Relaxed structures: MnFeNi2

In MnFeNi2, every Mn atom was replaced by Cr or Co. Each began in the structure of MnFeNi2, and the atoms and the lattice relaxed within its symmetry.

CrFeNi2 (P4mm), spin-polarized, relaxed in PBEsol (GPAW):
{"group": "P4mm", "cell": {"a": 2.433, "c": 7.205}, "sites": [["Cr", "1b", 0.5, 0.5, 0.7561], ["Fe", "1a", 0, 0, 0.4936], ["Ni", "1a", 0, 0, 0.0002], ["Ni", "1b", 0.5, 0.5, 0.2501]]}

CrFeNi2 (P4mm), spin-polarized, relaxed in r2SCAN (VASP) (doubtful):
{"group": "P4mm", "cell": {"a": 2.442, "c": 7.331}, "sites": [["Cr", "1b", 0.5, 0.5, 0.7602], ["Fe", "1a", 0, 0, 0.491], ["Ni", "1a", 0, 0, 0.0029], ["Ni", "1b", 0.5, 0.5, 0.2458]]}

CoFeNi2 (P4mm), spin-polarized, relaxed in PBE (VASP):
{"group": "P4mm", "cell": {"a": 2.489, "c": 7.172}, "sites": [["Co", "1b", 0.5, 0.5, 0.7568], ["Fe", "1a", 0, 0, 0.4975], ["Ni", "1a", 0, 0, 0.9973], ["Ni", "1b", 0.5, 0.5, 0.2483]]}

CoFeNi2 (P4mm), spin-polarized, relaxed in r2SCAN (VASP):
{"group": "P4mm", "cell": {"a": 2.467, "c": 7.165}, "sites": [["Co", "1b", 0.5, 0.5, 0.7601], ["Fe", "1a", 0, 0, 0.4952], ["Ni", "1a", 0, 0, 0.9992], ["Ni", "1b", 0.5, 0.5, 0.2455]]}
